Relaxed structures: WVC2

The amount of B in WVC2 was varied, by putting it in place of one C atom (next to 4 V and 2 W) in cells of 32, 16 and 8 atoms. In each cell the atoms and the lattice relaxed.

B substituting for C (next to 4 V and 2 W) in WVC2 (Pmm2), 6.25% B, relaxed in r2SCAN (VASP):
{"group": "Fmm2", "cell": {"a": 11.117, "b": 11.494, "c": 9.966}, "sites": [["B", "4a", 0, 0, 0.8307], ["C", "4a", 0, 0, 0.3308], ["C", "8b", 0.25, 0.25, 0.3309], ["C", "8c", 0, 0.1248, 0.0874], ["C", "8c", 0, 0.125, 0.5861], ["C", "8c", 0, 0.2499, 0.3308], ["C", "8d", 0.2496, 0, 0.831], ["C", "16e", 0.2496, 0.1257, 0.5859], ["V", "16e", 0.1238, 0.1249, 0.2521], ["V", "16e", 0.13, 0.1269, 0.7492], ["W", "8d", 0.1246, 0, 0.499], ["W", "8d", 0.1256, 0, 0.0003], ["W", "16e", 0.1247, 0.2491, 0.998]]}

B substituting for C (next to 4 V and 2 W) in WVC2 (Pmm2), 6.25% B, relaxed in PBEsol (GPAW):
{"group": "Fmm2", "cell": {"a": 11.093, "b": 11.42, "c": 9.878}, "sites": [["B", "4a", 0, 0, 0.8288], ["C", "4a", 0, 0, 0.3311], ["C", "8b", 0.25, 0.25, 0.331], ["C", "8c", 0, 0.1248, 0.0869], ["C", "8c", 0, 0.1251, 0.5864], ["C", "8c", 0, 0.2499, 0.8307], ["C", "8d", 0.2496, 0, 0.8313], ["C", "16e", 0.2499, 0.1256, 0.5859], ["V", "16e", 0.1241, 0.1247, 0.2517], ["V", "16e", 0.1295, 0.1272, 0.7493], ["W", "8d", 0.1246, 0, 0.4995], ["W", "8d", 0.1258, 0, 0.0005], ["W", "16e", 0.1247, 0.2492, 0.9983]]}

B substituting for C (next to 4 V and 2 W) in WVC2 (Pmm2), 12.5% B, relaxed in r2SCAN (VASP):
{"group": "Fmm2", "cell": {"a": 5.768, "b": 11.136, "c": 9.977}, "sites": [["B", "4a", 0, 0, 0.1707], ["C", "4a", 0, 0, 0.6698], ["C", "8b", 0.25, 0.25, 0.414], ["C", "8c", 0, 0.2486, 0.1687], ["C", "8d", 0.2497, 0, 0.4135], ["V", "16e", 0.2434, 0.128, 0.7494], ["W", "8c", 0, 0.1247, 0.5015], ["W", "8c", 0, 0.1251, 0.9999]]}

B substituting for C (next to 4 V and 2 W) in WVC2 (Pmm2), 12.5% B, relaxed in PBEsol (GPAW):
{"group": "Fmm2", "cell": {"a": 5.725, "b": 11.125, "c": 9.888}, "sites": [["B", "4a", 0, 0, 0.1714], ["C", "4a", 0, 0, 0.6696], ["C", "8b", 0.25, 0.25, 0.4143], ["C", "8c", 0, 0.2485, 0.1684], ["C", "8d", 0.2498, 0, 0.4133], ["V", "16e", 0.2443, 0.1282, 0.7498], ["W", "8c", 0, 0.1247, 0.501], ["W", "8c", 0, 0.1252, 0.9995]]}

B substituting for C (next to 4 V and 2 W) in WVC2 (Pmm2), 25% B, relaxed in r2SCAN (VASP):
8
Lattice="0 2.805 -2.8881 0 2.805 2.8881 5.0031 -2.805 0" pbc="T T T"
V 2.503 1.402 -1.444
C 0.863 2.805 -1.449
W 5.002 -1.387 0
C 3.318 0 0
W 5.002 1.387 0
B 3.293 2.805 0
V 2.503 1.402 1.444
C 0.863 2.805 1.449

B substituting for C (next to 4 V and 2 W) in WVC2 (Pmm2), 25% B, relaxed in PBEsol (GPAW):
8
Lattice="0 2.8043 -2.8625 0 2.8043 2.8625 4.9626 -2.8043 0" pbc="T T T"
V 2.474 1.402 -1.431
C 0.856 2.804 -1.436
C 3.291 0 0
W 0.005 1.419 0
B 3.272 2.804 0
W 0.005 4.19 0
V 2.474 1.402 1.431
C 0.856 2.804 1.436
